Relaxed structures: HfTi3Si4

In HfTi3Si4, every Ti atom was replaced by Zr or Ta. Each began in the structure of HfTi3Si4, and the atoms and the lattice relaxed within its symmetry.

HfTi3Si4 (Pmm2), unstable to distortion according to a learned potential, relaxed in PBE (VASP):
{"group": "Pmm2", "cell": {"a": 3.695, "b": 7.647, "c": 4.353}, "sites": [["Hf", "1c", 0.5, 0, 0.5495], ["Si", "2g", 0, 0.2592, 0.5518], ["Si", "2h", 0.5, 0.255, 0.0508], ["Ti", "1a", 0, 0, 0.0493], ["Ti", "1b", 0, 0.5, 0.0511], ["Ti", "1d", 0.5, 0.5, 0.5509]]}

HfZr3Si4 (Pmm2), held on the lattice of HfTi3Si4, relaxed in PBE (VASP):
{"group": "Pmm2", "cell": {"a": 3.695, "b": 7.646, "c": 4.356}, "sites": [["Hf", "1c", 0.5, 0, 0.5503], ["Si", "2g", 0, 0.2491, 0.5517], ["Si", "2h", 0.5, 0.2491, 0.0498], ["Zr", "1a", 0, 0, 0.0506], ["Zr", "1b", 0, 0.5, 0.0513], ["Zr", "1d", 0.5, 0.5, 0.551]]}
